Relaxed structures: InGa

The crystal structure of InGa was changed from C2/m to CuPt type or CsCl type. The composition was held, and the atoms and the lattice relaxed within each structure's symmetry.

InGa (C2/m), unstable to distortion according to a learned potential, relaxed in PBEsol (doubtful: the k-mesh, or the interpolation on it, may be too coarse):
{"group": "C2/m", "cell": {"a": 5.852, "b": 3.43, "c": 4.802, "beta": 112.88}, "sites": [["Ga", "2a", 0, 0, 0], ["In", "2d", 0, 0.5, 0.5]]}

InGa (Pm-3m), relaxed in PBEsol:
{"group": "Pm-3m", "cell": {"a": 3.529}, "sites": [["Ga", "1b", 0.5, 0.5, 0.5], ["In", "1a", 0, 0, 0]]}
